Crystal record: Na3Cu3P2S8 (P1)

This crystal was derived from Ag3Cu3P2S8 (P1) by replacing Ag by Na.

The geometry is from HSE06 (VASP, 520 eV cutoff). Values from r2SCAN (VASP) and the machine-learned potential PET-OMat-S follow a separate relaxation.

Computing times, on virtual CPUs of a shared Intel Xeon server
Method | k-points | One run
HSE06 (VASP) | 2×2×2 | 5.8 min on 12 CPUs
r2SCAN (VASP) | 4×4×3 | 4.5 min on 12 CPUs
PET-OMat-S | n/a | under 1 s on 1 CPU
One run is the wall time to compute the 16-atom cell from scratch, at fixed geometry with those k-points, plus any analysis of its bands, orbitals and charges, which differs between methods. Semilocal runs correct the energies, forces and stresses of HSE06 (VASP) for a coarse k-mesh, and a single run's time leaves them out.

The formation energy's elemental references include orthorhombic P and the S8 molecule. The HSE06 k-mesh is coarse, which can put its gap about 0.1 eV off.

The crystal is triclinic (P1). Its primitive cell in extended XYZ format, in Å:
16
Lattice="6.1864 0.0852 -0.0241 0.1395 6.2946 -0.0129 0.0189 0.0464 8.4757" pbc="T T T"
P 3.175 2.291 -0.007
P 6.23 6.194 4.121
S 2.072 5.693 4.195
S 2.358 3.241 1.617
S 2.638 0.282 -0.002
S 2.594 3.208 6.723
S 5.198 2.457 0.11
S 5.427 5.695 5.919
S 5.389 5.144 2.576
S 5.727 1.877 3.849
Cu 0.123 2.99 2.007
Cu 3.121 5.505 6.36
Cu 3.117 5.443 2.061
Na 6.197 6.116 0.113
Na 6.064 3.068 6.175
Na 2.902 2.045 4.102

At 0 K, PET-OMat-S finds a vibration that is very soft or unstable.

Band gap (eV): HSE06 gives 3.18, r2SCAN gives 2.18
Formation energy (eV/atom): HSE06 gives −0.672, r2SCAN gives −0.702, PET-OMat-S gives −0.570
Volume per atom (Å³): HSE06 gives 20.62, r2SCAN gives 20.16, PET-OMat-S gives 20.68
Bulk modulus (GPa): PET-OMat-S gives 42
Harmonic-mean electron mass (m_e): r2SCAN gives 0.358

In HSE06 the gap is indirect; the valence edge is mainly S p and Cu d.